Relaxed structures: HfZrSi2O8

Biaxial strain was applied to HfZrSi2O8 in the (001) plane. Positive strain is tensile. The atoms and the rest of the lattice relaxed, so that the only stress is the imposed one.

HfZrSi2O8 (I-4m2), relaxed in PBEsol (GPAW):
{"group": "I-4m2", "cell": {"a": 6.608, "c": 5.986}, "sites": [["Hf", "2d", 0, 0.5, 0.75], ["O", "8i", 0, 0.1852, 0.6822], ["O", "8i", 0, 0.3154, 0.0669], ["Si", "2b", 0, 0, 0.5], ["Si", "2c", 0, 0.5, 0.25], ["Zr", "2a", 0, 0, 0]]}

HfZrSi2O8 (I-4m2), +1.5% biaxial strain in the (001) plane, relaxed in PBEsol (GPAW):
{"group": "I-4m2", "cell": {"a": 6.706, "c": 5.933}, "sites": [["Hf", "2d", 0, 0.5, 0.75], ["O", "8i", 0, 0.184, 0.6831], ["O", "8i", 0, 0.3166, 0.066], ["Si", "2b", 0, 0, 0.5], ["Si", "2c", 0, 0.5, 0.25], ["Zr", "2a", 0, 0, 0]]}

HfZrSi2O8 (I-4m2), +3% biaxial strain in the (001) plane, relaxed in PBEsol (GPAW):
{"group": "I-4m2", "cell": {"a": 6.805, "c": 5.887}, "sites": [["Hf", "2d", 0, 0.5, 0.75], ["O", "8i", 0, 0.1826, 0.6841], ["O", "8i", 0, 0.3181, 0.065], ["Si", "2b", 0, 0, 0.5], ["Si", "2c", 0, 0.5, 0.25], ["Zr", "2a", 0, 0, 0]]}

HfZrSi2O8 (I-4m2), +4.5% biaxial strain in the (001) plane, relaxed in PBEsol (GPAW):
{"group": "I-4m2", "cell": {"a": 6.904, "c": 5.846}, "sites": [["Hf", "2d", 0, 0.5, 0.75], ["O", "8i", 0, 0.1808, 0.6851], ["O", "8i", 0, 0.3199, 0.0639], ["Si", "2b", 0, 0, 0.5], ["Si", "2c", 0, 0.5, 0.25], ["Zr", "2a", 0, 0, 0]]}

HfZrSi2O8 (I-4m2), +4.5% biaxial strain in the (001) plane, other dimensions held, relaxed in PBEsol (GPAW):
{"group": "I-4m2", "cell": {"a": 6.904, "c": 5.986}, "sites": [["Hf", "2d", 0, 0.5, 0.75], ["O", "8i", 0, 0.1801, 0.6852], ["O", "8i", 0, 0.3207, 0.0638], ["Si", "2b", 0, 0, 0.5], ["Si", "2c", 0, 0.5, 0.25], ["Zr", "2a", 0, 0, 0]]}
